Relaxed structures: LaYV2O8

In LaYV2O8, every Y atom was replaced by In, Er, Lu or Bi. Each began in the structure of LaYV2O8, and the atoms and the lattice relaxed within its symmetry.

LaBiV2O8 (I-4m2), relaxed in PBEsol (VASP):
{"group": "I-4m2", "cell": {"a": 7.369, "c": 6.457}, "sites": [["Bi", "2c", 0, 0.5, 0.25], ["La", "2a", 0, 0, 0], ["O", "8i", 0, 0.1805, 0.3322], ["O", "8i", 0, 0.3219, 0.9213], ["V", "2b", 0, 0, 0.5], ["V", "2d", 0, 0.5, 0.75]]}

LaInV2O8 (I-4m2), held on the lattice of LaYV2O8, relaxed in PBEsol (VASP):
{"group": "I-4m2", "cell": {"a": 7.272, "c": 6.37}, "sites": [["In", "2c", 0, 0.5, 0.25], ["La", "2a", 0, 0, 0], ["O", "8i", 0, 0.1881, 0.3345], ["O", "8i", 0, 0.3224, 0.9275], ["V", "2b", 0, 0, 0.5], ["V", "2d", 0, 0.5, 0.75]]}
